Computed properties of TaNb2P3 (P3m1)

This crystal was modelled from TaNb2N3 (P3m1; itself made from NbN by substitution) by replacing N by P.

Method
The geometry is from PBEsol (VASP, 520 eV cutoff) under symmetry constraints. Values from the machine-learned potential PET-MAD-S 1.6 follow a separate relaxation.

Computing times, on virtual CPUs of a shared server
Method | k-points | One run
PBEsol (VASP) | 10×10×2 | 3.4 min on 2 CPUs
PET-MAD-S 1.6 | n/a | under 1 s on 1 CPU
One run is the wall time to compute the 12-atom cell from scratch, at fixed geometry with those k-points, plus any analysis of its bands, orbitals and charges, which differs between methods.

A machine-learned potential finds that this structure, once disturbed, distorts and gains at least 763 meV per atom. The density of states is a broadened average over interpolated bands, and can be 20% or more from the value at the Fermi level itself. The formation energy's elemental references include orthorhombic P.

Structure
The crystal is trigonal (P3m1). Its primitive cell in POSCAR format:
TaNb2P3
1.0
3.3504 0 0
-1.6752 2.9016 0
0 0 23.1742
P Nb Ta
6 4 2
Direct
0.3333 0.6667 0.1159
0.6667 0.3333 0.2827
0.3333 0.6667 0.4492
0.6667 0.3333 0.6159
0.3333 0.6667 0.7825
0.6667 0.3333 0.9495
0.6667 0.3333 0.1792
0.3333 0.6667 0.3456
0.6667 0.3333 0.5121
0.6667 0.3333 0.8457
0.3333 0.6667 0.0125
0.3333 0.6667 0.6791

Stability
At 0 K, PET-MAD-S 1.6 finds it unstable, with imaginary vibration at the zone centre (down to 64i cm⁻¹).

Properties
Formation energy (eV/atom): PBEsol gives −0.161, PET-MAD-S 1.6 gives −0.219
Volume per atom (Å³): PBEsol gives 18.77, PET-MAD-S 1.6 gives 19.64
Density of states within 0.4 eV of E_F (states/eV per atom): PBEsol gives 0.54

It has no band gap in PBEsol, and the states at the Fermi level are mainly Nb d and Ta d.